Relaxed structures: Ti6PtAu

In Ti6PtAu, one Au atom in 4 was replaced by Cu, Zn or Pd. All runs used one cell of 32 atoms, in which the atoms and the lattice relaxed.

Ti6PtAu (Pm-3), relaxed in r2SCAN:
{"group": "Pm-3", "cell": {"a": 5.053}, "sites": [["Au", "1b", 0.5, 0.5, 0.5], ["Pt", "1a", 0, 0, 0], ["Ti", "6g", 0, 0.2465, 0.5]]}

Ti6PtAu (Pm-3), relaxed in PBEsol:
{"group": "Pm-3", "cell": {"a": 5.011}, "sites": [["Au", "1b", 0.5, 0.5, 0.5], ["Pt", "1a", 0, 0, 0], ["Ti", "6g", 0, 0.2468, 0.5]]}

Ti6PtAu (Pm-3), relaxed in r2SCAN+SOC:
{"group": "Pm-3", "cell": {"a": 5.047}, "sites": [["Au", "1b", 0.5, 0.5, 0.5], ["Pt", "1a", 0, 0, 0], ["Ti", "6g", 0, 0.2466, 0.5]]}

Cu substituting for Au in Ti6PtAu (Pm-3), 1 in 4, relaxed in r2SCAN:
{"group": "Im-3", "cell": {"a": 10.081}, "sites": [["Au", "6b", 0, 0, 0.5], ["Cu", "2a", 0, 0, 0], ["Pt", "8c", 0.25, 0.25, 0.25], ["Ti", "24g", 0, 0.248, 0.1255], ["Ti", "24g", 0, 0.2503, 0.3728]]}

Cu substituting for Au in Ti6PtAu (Pm-3), 1 in 4, relaxed in PBEsol:
{"group": "Im-3", "cell": {"a": 9.998}, "sites": [["Au", "6b", 0, 0, 0.5], ["Cu", "2a", 0, 0, 0], ["Pt", "8c", 0.25, 0.25, 0.25], ["Ti", "24g", 0, 0.248, 0.1252], ["Ti", "24g", 0, 0.2503, 0.373]]}

Cu substituting for Au in Ti6PtAu (Pm-3), 1 in 4, relaxed in r2SCAN+SOC:
{"group": "Im-3", "cell": {"a": 10.072}, "sites": [["Au", "6b", 0, 0, 0.5], ["Cu", "2a", 0, 0, 0], ["Pt", "8c", 0.25, 0.25, 0.25], ["Ti", "24g", 0, 0.2483, 0.1255], ["Ti", "24g", 0, 0.2503, 0.3729]]}

Zn substituting for Au in Ti6PtAu (Pm-3), 1 in 4, relaxed in r2SCAN:
{"group": "Im-3", "cell": {"a": 10.096}, "sites": [["Au", "6b", 0, 0, 0.5], ["Pt", "8c", 0.25, 0.25, 0.25], ["Ti", "24g", 0, 0.2502, 0.1261], ["Ti", "24g", 0, 0.2505, 0.3726], ["Zn", "2a", 0, 0, 0]]}

Zn substituting for Au in Ti6PtAu (Pm-3), 1 in 4, relaxed in PBEsol:
{"group": "Im-3", "cell": {"a": 10.012}, "sites": [["Au", "6b", 0, 0, 0.5], ["Pt", "8c", 0.25, 0.25, 0.25], ["Ti", "24g", 0, 0.2502, 0.1258], ["Ti", "24g", 0, 0.2505, 0.3728], ["Zn", "2a", 0, 0, 0]]}

Zn substituting for Au in Ti6PtAu (Pm-3), 1 in 4, relaxed in r2SCAN+SOC:
{"group": "Im-3", "cell": {"a": 10.087}, "sites": [["Au", "6b", 0, 0, 0.5], ["Pt", "8c", 0.25, 0.25, 0.25], ["Ti", "24g", 0, 0.2505, 0.1261], ["Ti", "24g", 0, 0.2505, 0.3727], ["Zn", "2a", 0, 0, 0]]}

Pd substituting for Au in Ti6PtAu (Pm-3), 1 in 4, relaxed in r2SCAN:
{"group": "Im-3", "cell": {"a": 10.095}, "sites": [["Au", "6b", 0, 0, 0.5], ["Pd", "2a", 0, 0, 0], ["Pt", "8c", 0.25, 0.25, 0.25], ["Ti", "24g", 0, 0.2485, 0.1266], ["Ti", "24g", 0, 0.2498, 0.3735]]}

Pd substituting for Au in Ti6PtAu (Pm-3), 1 in 4, relaxed in PBEsol:
{"group": "Im-3", "cell": {"a": 10.011}, "sites": [["Au", "6b", 0, 0, 0.5], ["Pd", "2a", 0, 0, 0], ["Pt", "8c", 0.25, 0.25, 0.25], ["Ti", "24g", 0, 0.2484, 0.1263], ["Ti", "24g", 0, 0.2499, 0.3736]]}

Pd substituting for Au in Ti6PtAu (Pm-3), 1 in 4, relaxed in r2SCAN+SOC:
{"group": "Im-3", "cell": {"a": 10.085}, "sites": [["Au", "6b", 0, 0, 0.5], ["Pd", "2a", 0, 0, 0], ["Pt", "8c", 0.25, 0.25, 0.25], ["Ti", "24g", 0, 0.2487, 0.1266], ["Ti", "24g", 0, 0.2498, 0.3735]]}
